Computed properties of PbSrF2I2 (R-3m)

PbSrF2I2 was modelled from BaSrF2Cl2 (R-3m; itself made from SrF2 by substitution) by replacing Cl by I, then replacing Ba by Pb.

Method
We optimised the atoms and lattice with plane-wave PBEsol in VASP, keeping the symmetry. For comparison we relaxed it with the machine-learned potential PET-MAD-S 1.6+D3(BJ).

Computing times, on virtual CPUs of a shared server
Method | k-points | One run
PBEsol (VASP) | 7×7×7 | 3.5 min on 1 CPU
PET-MAD-S 1.6+D3(BJ) | n/a | under 1 s on 1 CPU
One run is the wall time to compute the 6-atom cell from scratch, at fixed geometry with those k-points, plus any analysis of its bands, orbitals and charges, which differs between methods.

Spin-orbit coupling is left out of the properties listed below, though the crystal holds I and Pb. The formation energy's elemental references include the I2 molecule. In PBEsol, the valence edge lies off the points of symmetry and was only roughly located, which at times puts the hole mass 10% or more off.

Structure
The crystal is trigonal, R-3m (No. 166, hexagonal axes), with a = 4.102 Å, c = 35.714 Å. Its sites are F 6c (0, 0, 0.1436); I 6c (0, 0, 0.3920); Sr 3b (0, 0, 1/2); Pb 3a (0, 0, 0). Sr has 6 F at 2.51 Å; Pb has 6 I at 3.16 Å.

Properties
Property | Method and value
Band gap (eV) | PBEsol gives 2.38
Formation energy (eV/atom) | PBEsol gives −2.229, PET-MAD-S 1.6+D3(BJ) gives −2.469
Volume per atom (Å³) | PBEsol gives 28.91, PET-MAD-S 1.6+D3(BJ) gives 28.64
Bulk modulus (GPa) | PET-MAD-S 1.6+D3(BJ) gives 21
Harmonic-mean electron mass (m_e) | PBEsol gives 1.422
Harmonic-mean hole mass (m_e) | PBEsol gives 1.26

In PBEsol the gap is indirect; the valence edge is mainly I p; the conduction edge is mainly I p and Pb p.

Stability
At 0 K, PET-MAD-S 1.6+D3(BJ) finds no imaginary vibration in a supercell of 24 atoms.